Relaxed structures: ZrTaNb4N6

Hydrostatic pressure was applied to ZrTaNb4N6. The atoms and the lattice relaxed at each pressure.

ZrTaNb4N6 (P3m1), at 5 GPa, relaxed in PBE (VASP):
{"group": "P3m1", "cell": {"a": 3.132, "c": 15.276}, "sites": [["N", "1a", 0, 0, 0.3288], ["N", "1a", 0, 0, 0.8353], ["N", "1b", "1/3", "2/3", 0.0016], ["N", "1b", "1/3", "2/3", 0.4949], ["N", "1c", "2/3", "1/3", 0.1651], ["N", "1c", "2/3", "1/3", 0.6736], ["Nb", "1a", 0, 0, 0.0838], ["Nb", "1b", "1/3", "2/3", 0.2475], ["Nb", "1c", "2/3", "1/3", 0.4127], ["Nb", "1c", "2/3", "1/3", 0.9198], ["Ta", "1b", "1/3", "2/3", 0.7541], ["Zr", "1a", 0, 0, 0.583]]}

ZrTaNb4N6 (P3m1), at 10 GPa, relaxed in PBE (VASP):
{"group": "P3m1", "cell": {"a": 3.117, "c": 15.198}, "sites": [["N", "1a", 0, 0, 0.3289], ["N", "1a", 0, 0, 0.8354], ["N", "1b", "1/3", "2/3", 0.0016], ["N", "1b", "1/3", "2/3", 0.495], ["N", "1c", "2/3", "1/3", 0.1651], ["N", "1c", "2/3", "1/3", 0.6734], ["Nb", "1a", 0, 0, 0.0838], ["Nb", "1b", "1/3", "2/3", 0.2475], ["Nb", "1c", "2/3", "1/3", 0.4127], ["Nb", "1c", "2/3", "1/3", 0.9197], ["Ta", "1b", "1/3", "2/3", 0.754], ["Zr", "1a", 0, 0, 0.5829]]}

ZrTaNb4N6 (P3m1), at 15 GPa, relaxed in PBE (VASP):
{"group": "P3m1", "cell": {"a": 3.102, "c": 15.124}, "sites": [["N", "1a", 0, 0, 0.329], ["N", "1a", 0, 0, 0.8355], ["N", "1b", "1/3", "2/3", 0.0016], ["N", "1b", "1/3", "2/3", 0.4949], ["N", "1c", "2/3", "1/3", 0.1652], ["N", "1c", "2/3", "1/3", 0.6732], ["Nb", "1a", 0, 0, 0.0837], ["Nb", "1b", "1/3", "2/3", 0.2476], ["Nb", "1c", "2/3", "1/3", 0.4127], ["Nb", "1c", "2/3", "1/3", 0.9197], ["Ta", "1b", "1/3", "2/3", 0.7539], ["Zr", "1a", 0, 0, 0.5829]]}

ZrTaNb4N6 (P3m1), at 20 GPa, relaxed in PBE (VASP):
{"group": "P3m1", "cell": {"a": 3.088, "c": 15.062}, "sites": [["N", "1a", 0, 0, 0.329], ["N", "1a", 0, 0, 0.8356], ["N", "1b", "1/3", "2/3", 0.0016], ["N", "1b", "1/3", "2/3", 0.4949], ["N", "1c", "2/3", "1/3", 0.1652], ["N", "1c", "2/3", "1/3", 0.6731], ["Nb", "1a", 0, 0, 0.0838], ["Nb", "1b", "1/3", "2/3", 0.2476], ["Nb", "1c", "2/3", "1/3", 0.4128], ["Nb", "1c", "2/3", "1/3", 0.9197], ["Ta", "1b", "1/3", "2/3", 0.7539], ["Zr", "1a", 0, 0, 0.5829]]}
